Orthorhombic Mg3Zr3Tl2 from first principles

Mg3Zr3Tl2 was derived from Mg3Hf3Tl2 (Amm2; itself made from Sc3In by substitution) by replacing Hf by Zr.

LDA: plane-wave DFT (VASP), gave the structure
MACE-MPA-0: machine-learned potential, relaxed for itself
LAK: meta-GGA DFT (VASP), at the LDA geometry

Computing times, on virtual CPUs of a shared server
Method | k-points | One run
LDA (VASP) | 7×7×7 | 3.3 min on 1 CPU
LAK (VASP) | 7×7×7 | 5 min on 4 CPUs
MACE-MPA-0 | n/a | under 1 s on 1 CPU
One run is the wall time to compute the 8-atom cell from scratch, at fixed geometry with those k-points, plus any analysis of its bands, orbitals and charges, which differs between methods.

The density of states is a broadened average over interpolated bands, and can be 20% or more from the value at the Fermi level itself.

The crystal is orthorhombic (Amm2). Its primitive cell in POSCAR format:
Mg3Zr3Tl2
1.0
4.8998 0 0
0 3.2243 5.3237
0 -3.2243 5.3237
Mg Zr Tl
3 3 2
Direct
0.5 0.1604 0.6375
0.5 0.6375 0.1604
0 0.8552 0.8552
0.5 0.1373 0.1373
0 0.3475 0.8569
0 0.8569 0.3475
0.5 0.6579 0.6579
0 0.3474 0.3474

Property | LDA | MACE-MPA-0 | LAK
Formation energy (eV/atom) | −0.102 | −0.026 | n/a
Volume per atom (Å³) | 21.03 | 22.63 | n/a
Bulk modulus (GPa) | n/a | 61 | n/a
Density of states at E_F (states/eV per atom) | 0.76 | n/a | 0.67

It has no band gap in LDA, and the states at the Fermi level are mainly Zr d.

At 0 K, MACE-MPA-0 finds no imaginary vibration in a supercell of 64 atoms.